Trigonal NbRuCoAl9 from first principles

This crystal was built from MoRuCoAl9 (R3; itself made from MoAl5 by substitution) by replacing Mo by Nb.

Structure relaxed by PBEsol in the program VASP. Also run on that structure: r2SCAN (GPAW). Relaxed separately: the machine-learned potential PET-OMat-S.

Computing times, on virtual CPUs of a shared Intel Xeon server
Method | k-points | One run
PBEsol (VASP) | 8×8×8 | not given
r2SCAN (GPAW) | 8×8×8 | 36 min on 8 CPUs
PET-OMat-S | n/a | under 1 s on 1 CPU
PBEsol+DMFT (w2dynamics) | 8×8×8 | not given
One run is the wall time to compute the 12-atom cell from scratch, at fixed geometry with those k-points, plus any analysis of its bands, orbitals and charges, which differs between methods. DMFT's k-points and times are for primitive cells, which can have fewer atoms, and one run covers its bands and all the iterations of its loop.

The density of states is a broadened average over interpolated bands, and can be 20% or more from the value at the Fermi level itself. The spins were started parallel, and another order may lie lower.

Property | Method and value
Formation energy (eV/atom) | PBEsol gives −0.264, PET-OMat-S gives −0.261
Spin moment per atom (μB) | PBEsol gives 0.12, r2SCAN gives 0.16
Volume per atom (Å³) | PBEsol gives 14.77, PET-OMat-S gives 15.13
Bulk modulus (GPa) | PET-OMat-S gives 116
Density of states within 0.4 eV of E_F (states/eV per atom) | PBEsol gives 0.56, r2SCAN gives 0.42

It has no band gap in PBEsol, and the states at the Fermi level are mainly Co d, Nb d and Ru d. Dynamical mean-field theory (PBEsol+DMFT in w2dynamics; U = 7.3 eV and J = 0.88 eV on Co d; U = 3 eV and J = 0.48 eV on Nb d; U = 4.7 eV and J = 0.62 eV on Ru d) describes the paramagnet at 600 K. Such results depend on U and J. The paramagnet is a metal whose quasiparticles are damped, so its mass enhancement is rough. It has a mass enhancement of 1.8 and unscreened d moments of up to 0.8 μB.

At 0 K, PET-OMat-S finds no imaginary vibration in a supercell of 48 atoms.

The crystal is trigonal (R3). Its primitive cell in extended XYZ format, in Å:
12
Lattice="-4.894 0 0 2.447 -4.2383 0 2.447 1.4128 8.5462" pbc="T T T"
Al 3.273 -2.726 6.524
Al -3.288 0.054 2.022
Al 0 -2.826 4.251
Al 1.597 -2.874 2.022
Al 0 0 8.484
Al -1.722 -0.041 6.524
Al 0 0 4.339
Al -0.756 -1.418 2.022
Al 0.896 -1.471 6.524
Co 0 -2.826 0.103
Nb -2.447 -1.413 4.222
Ru 0 -2.826 8.514